Relaxed structures: TaTi2C2Si

In TaTi2C2Si, every Ta atom was replaced by Nb or Mo. Each began in the structure of TaTi2C2Si, and the atoms and the lattice relaxed within its symmetry.

TaTi2C2Si (P-6m2), relaxed in AM05 (VASP):
{"group": "P-6m2", "cell": {"a": 3.068, "c": 17.604}, "sites": [["C", "2h", "1/3", "2/3", 0.1761], ["C", "2i", "2/3", "1/3", 0.3186], ["Si", "1a", 0, 0, 0], ["Si", "1b", 0, 0, 0.5], ["Ta", "2h", "1/3", "2/3", 0.3876], ["Ti", "2g", 0, 0, 0.2484], ["Ti", "2i", "2/3", "1/3", 0.1139]]}

NbTi2C2Si (P-6m2), relaxed in LDA (GPAW):
{"group": "P-6m2", "cell": {"a": 3.056, "c": 17.513}, "sites": [["C", "2h", "1/3", "2/3", 0.1754], ["C", "2i", "2/3", "1/3", 0.3177], ["Nb", "2h", "1/3", "2/3", 0.3867], ["Si", "1a", 0, 0, 0], ["Si", "1b", 0, 0, 0.5], ["Ti", "2g", 0, 0, 0.2479], ["Ti", "2i", "2/3", "1/3", 0.1134]]}

NbTi2C2Si (P-6m2), relaxed in PBE (CP2K):
{"group": "P-6m2", "cell": {"a": 3.115, "c": 17.734}, "sites": [["C", "2h", "1/3", "2/3", 0.1751], ["C", "2i", "2/3", "1/3", 0.3178], ["Nb", "2h", "1/3", "2/3", 0.3874], ["Si", "1a", 0, 0, 0], ["Si", "1b", 0, 0, 0.5], ["Ti", "2g", 0, 0, 0.2481], ["Ti", "2i", "2/3", "1/3", 0.1134]]}

MoTi2C2Si (P-6m2), relaxed in LDA (GPAW):
{"group": "P-6m2", "cell": {"a": 3.023, "c": 17.318}, "sites": [["C", "2h", "1/3", "2/3", 0.1787], ["C", "2i", "2/3", "1/3", 0.3236], ["Mo", "2h", "1/3", "2/3", 0.3893], ["Si", "1a", 0, 0, 0], ["Si", "1b", 0, 0, 0.5], ["Ti", "2g", 0, 0, 0.2526], ["Ti", "2i", "2/3", "1/3", 0.1151]]}

MoTi2C2Si (P-6m2), relaxed in AM05 (VASP):
{"group": "P-6m2", "cell": {"a": 3.036, "c": 17.439}, "sites": [["C", "2h", "1/3", "2/3", 0.179], ["C", "2i", "2/3", "1/3", 0.3236], ["Mo", "2h", "1/3", "2/3", 0.3894], ["Si", "1a", 0, 0, 0], ["Si", "1b", 0, 0, 0.5], ["Ti", "2g", 0, 0, 0.2527], ["Ti", "2i", "2/3", "1/3", 0.1153]]}

MoTi2C2Si (P-6m2), relaxed in PBE (CP2K):
{"group": "P-6m2", "cell": {"a": 3.082, "c": 17.525}, "sites": [["C", "2h", "1/3", "2/3", 0.1784], ["C", "2i", "2/3", "1/3", 0.3237], ["Mo", "2h", "1/3", "2/3", 0.3897], ["Si", "1a", 0, 0, 0], ["Si", "1b", 0, 0, 0.5], ["Ti", "2g", 0, 0, 0.2528], ["Ti", "2i", "2/3", "1/3", 0.1151]]}
